Relaxed structures: CaMg2CdO4

Biaxial strain was applied to CaMg2CdO4 in the (001) plane. Positive strain is tensile. Indices refer to the conventional cell of the ordered crystal (Cmmm). The atoms and the rest of the lattice relaxed, so that the only stress is the imposed one.

CaMg2CdO4 (Cmmm), relaxed in r2SCAN+D3(BJ)-ATM (our DFT code):
{"group": "Cmmm", "cell": {"a": 6.365, "b": 9.048, "c": 3.212}, "sites": [["Ca", "2a", 0, 0, 0], ["Cd", "2b", 0, 0.5, 0], ["Mg", "4f", 0.25, 0.25, 0.5], ["O", "4h", 0.248, 0, 0.5], ["O", "4i", 0, 0.249, 0]]}

CaMg2CdO4 (Cmmm), relaxed in vdW-DF2 (SIESTA):
{"group": "Cmmm", "cell": {"a": 6.58, "b": 9.336, "c": 3.315}, "sites": [["Ca", "2a", 0, 0, 0], ["Cd", "2b", 0, 0.5, 0], ["Mg", "4f", 0.25, 0.25, 0.5], ["O", "4h", 0.246, 0, 0.5], ["O", "4i", 0, 0.2482, 0]]}

CaMg2CdO4 (Cmmm), -3% biaxial strain in the (001) plane, relaxed in r2SCAN (our DFT code):
{"group": "Cmmm", "cell": {"a": 6.194, "b": 8.803, "c": 3.29}, "sites": [["Ca", "2a", 0, 0, 0], ["Cd", "2b", 0, 0.5, 0], ["Mg", "4f", 0.25, 0.25, 0.5], ["O", "4h", 0.2471, 0, 0.5], ["O", "4i", 0, 0.2498, 0]]}

CaMg2CdO4 (Cmmm), -3% biaxial strain in the (001) plane, relaxed in PBEsol (our DFT code):
{"group": "Cmmm", "cell": {"a": 6.174, "b": 8.783, "c": 3.288}, "sites": [["Ca", "2a", 0, 0, 0], ["Cd", "2b", 0, 0.5, 0], ["Mg", "4f", 0.25, 0.25, 0.5], ["O", "4h", 0.2462, 0, 0.5], ["O", "4i", 0, 0.2495, 0]]}

CaMg2CdO4 (Cmmm), -3% biaxial strain in the (001) plane, relaxed in r2SCAN+D3(BJ)-ATM (our DFT code):
{"group": "Cmmm", "cell": {"a": 6.175, "b": 8.776, "c": 3.281}, "sites": [["Ca", "2a", 0, 0, 0], ["Cd", "2b", 0, 0.5, 0], ["Mg", "4f", 0.25, 0.25, 0.5], ["O", "4h", 0.247, 0, 0.5], ["O", "4i", 0, 0.2498, 0]]}

CaMg2CdO4 (Cmmm), -3% biaxial strain in the (001) plane, relaxed in vdW-DF2 (SIESTA):
{"group": "Cmmm", "cell": {"a": 6.382, "b": 9.056, "c": 3.379}, "sites": [["Ca", "2a", 0, 0, 0], ["Cd", "2b", 0, 0.5, 0], ["Mg", "4f", 0.25, 0.25, 0.5], ["O", "4h", 0.2451, 0, 0.5], ["O", "4i", 0, 0.2489, 0]]}

CaMg2CdO4 (Cmmm), -1.5% biaxial strain in the (001) plane, relaxed in r2SCAN (our DFT code):
{"group": "Cmmm", "cell": {"a": 6.289, "b": 8.939, "c": 3.254}, "sites": [["Ca", "2a", 0, 0, 0], ["Cd", "2b", 0, 0.5, 0], ["Mg", "4f", 0.25, 0.25, 0.5], ["O", "4h", 0.2476, 0, 0.5], ["O", "4i", 0, 0.2494, 0]]}

CaMg2CdO4 (Cmmm), -1.5% biaxial strain in the (001) plane, relaxed in PBEsol (our DFT code):
{"group": "Cmmm", "cell": {"a": 6.27, "b": 8.919, "c": 3.251}, "sites": [["Ca", "2a", 0, 0, 0], ["Cd", "2b", 0, 0.5, 0], ["Mg", "4f", 0.25, 0.25, 0.5], ["O", "4h", 0.2468, 0, 0.5], ["O", "4i", 0, 0.2491, 0]]}

CaMg2CdO4 (Cmmm), -1.5% biaxial strain in the (001) plane, relaxed in r2SCAN+D3(BJ)-ATM (our DFT code):
{"group": "Cmmm", "cell": {"a": 6.27, "b": 8.912, "c": 3.245}, "sites": [["Ca", "2a", 0, 0, 0], ["Cd", "2b", 0, 0.5, 0], ["Mg", "4f", 0.25, 0.25, 0.5], ["O", "4h", 0.2475, 0, 0.5], ["O", "4i", 0, 0.2494, 0]]}

CaMg2CdO4 (Cmmm), -1.5% biaxial strain in the (001) plane, relaxed in vdW-DF2 (SIESTA):
{"group": "Cmmm", "cell": {"a": 6.481, "b": 9.196, "c": 3.346}, "sites": [["Ca", "2a", 0, 0, 0], ["Cd", "2b", 0, 0.5, 0], ["Mg", "4f", 0.25, 0.25, 0.5], ["O", "4h", 0.2455, 0, 0.5], ["O", "4i", 0, 0.2486, 0]]}

CaMg2CdO4 (Cmmm), +1.5% biaxial strain in the (001) plane, relaxed in r2SCAN (our DFT code):
{"group": "Cmmm", "cell": {"a": 6.481, "b": 9.211, "c": 3.191}, "sites": [["Ca", "2a", 0, 0, 0], ["Cd", "2b", 0, 0.5, 0], ["Mg", "4f", 0.25, 0.25, 0.5], ["O", "4h", 0.2485, 0, 0.5], ["O", "4i", 0, 0.2486, 0]]}

CaMg2CdO4 (Cmmm), +1.5% biaxial strain in the (001) plane, relaxed in PBEsol (our DFT code):
{"group": "Cmmm", "cell": {"a": 6.461, "b": 9.191, "c": 3.187}, "sites": [["Ca", "2a", 0, 0, 0], ["Cd", "2b", 0, 0.5, 0], ["Mg", "4f", 0.25, 0.25, 0.5], ["O", "4h", 0.2478, 0, 0.5], ["O", "4i", 0, 0.2483, 0]]}

CaMg2CdO4 (Cmmm), +1.5% biaxial strain in the (001) plane, relaxed in r2SCAN+D3(BJ)-ATM (our DFT code):
{"group": "Cmmm", "cell": {"a": 6.461, "b": 9.184, "c": 3.182}, "sites": [["Ca", "2a", 0, 0, 0], ["Cd", "2b", 0, 0.5, 0], ["Mg", "4f", 0.25, 0.25, 0.5], ["O", "4h", 0.2485, 0, 0.5], ["O", "4i", 0, 0.2486, 0]]}

CaMg2CdO4 (Cmmm), +1.5% biaxial strain in the (001) plane, relaxed in vdW-DF2 (SIESTA):
{"group": "Cmmm", "cell": {"a": 6.678, "b": 9.476, "c": 3.289}, "sites": [["Ca", "2a", 0, 0, 0], ["Cd", "2b", 0, 0.5, 0], ["Mg", "4f", 0.25, 0.25, 0.5], ["O", "4h", 0.2463, 0, 0.5], ["O", "4i", 0, 0.2478, 0]]}

CaMg2CdO4 (Cmmm), +3% biaxial strain in the (001) plane, relaxed in r2SCAN (our DFT code):
{"group": "Cmmm", "cell": {"a": 6.577, "b": 9.347, "c": 3.165}, "sites": [["Ca", "2a", 0, 0, 0], ["Cd", "2b", 0, 0.5, 0], ["Mg", "4f", 0.25, 0.25, 0.5], ["O", "4h", 0.249, 0, 0.5], ["O", "4i", 0, 0.2482, 0]]}

CaMg2CdO4 (Cmmm), +3% biaxial strain in the (001) plane, relaxed in PBEsol (our DFT code):
{"group": "Cmmm", "cell": {"a": 6.556, "b": 9.326, "c": 3.16}, "sites": [["Ca", "2a", 0, 0, 0], ["Cd", "2b", 0, 0.5, 0], ["Mg", "4f", 0.25, 0.25, 0.5], ["O", "4h", 0.2483, 0, 0.5], ["O", "4i", 0, 0.2478, 0]]}

CaMg2CdO4 (Cmmm), +3% biaxial strain in the (001) plane, relaxed in r2SCAN+D3(BJ)-ATM (our DFT code):
{"group": "Cmmm", "cell": {"a": 6.556, "b": 9.319, "c": 3.155}, "sites": [["Ca", "2a", 0, 0, 0], ["Cd", "2b", 0, 0.5, 0], ["Mg", "4f", 0.25, 0.25, 0.5], ["O", "4h", 0.2489, 0, 0.5], ["O", "4i", 0, 0.2482, 0]]}

CaMg2CdO4 (Cmmm), +3% biaxial strain in the (001) plane, relaxed in vdW-DF2 (SIESTA):
{"group": "Cmmm", "cell": {"a": 6.777, "b": 9.616, "c": 3.264}, "sites": [["Ca", "2a", 0, 0, 0], ["Cd", "2b", 0, 0.5, 0], ["Mg", "4f", 0.25, 0.25, 0.5], ["O", "4h", 0.2467, 0, 0.5], ["O", "4i", 0, 0.2474, 0]]}

CaMg2CdO4 (Cmmm), +3% biaxial strain in the (001) plane, other dimensions held, relaxed in r2SCAN (our DFT code):
{"group": "Cmmm", "cell": {"a": 6.577, "b": 9.347, "c": 3.221}, "sites": [["Ca", "2a", 0, 0, 0], ["Cd", "2b", 0, 0.5, 0], ["Mg", "4f", 0.25, 0.25, 0.5], ["O", "4h", 0.2488, 0, 0.5], ["O", "4i", 0, 0.2486, 0]]}

CaMg2CdO4 (Cmmm), +3% biaxial strain in the (001) plane, other dimensions held, relaxed in PBEsol (our DFT code):
{"group": "Cmmm", "cell": {"a": 6.556, "b": 9.326, "c": 3.217}, "sites": [["Ca", "2a", 0, 0, 0], ["Cd", "2b", 0, 0.5, 0], ["Mg", "4f", 0.25, 0.25, 0.5], ["O", "4h", 0.2481, 0, 0.5], ["O", "4i", 0, 0.2482, 0]]}

CaMg2CdO4 (Cmmm), +3% biaxial strain in the (001) plane, other dimensions held, relaxed in r2SCAN+D3(BJ)-ATM (our DFT code):
{"group": "Cmmm", "cell": {"a": 6.556, "b": 9.319, "c": 3.212}, "sites": [["Ca", "2a", 0, 0, 0], ["Cd", "2b", 0, 0.5, 0], ["Mg", "4f", 0.25, 0.25, 0.5], ["O", "4h", 0.2488, 0, 0.5], ["O", "4i", 0, 0.2486, 0]]}

CaMg2CdO4 (Cmmm), +3% biaxial strain in the (001) plane, other dimensions held, relaxed in vdW-DF2 (SIESTA):
{"group": "Cmmm", "cell": {"a": 6.777, "b": 9.616, "c": 3.315}, "sites": [["Ca", "2a", 0, 0, 0], ["Cd", "2b", 0, 0.5, 0], ["Mg", "4f", 0.25, 0.25, 0.5], ["O", "4h", 0.2465, 0, 0.5], ["O", "4i", 0, 0.2477, 0]]}
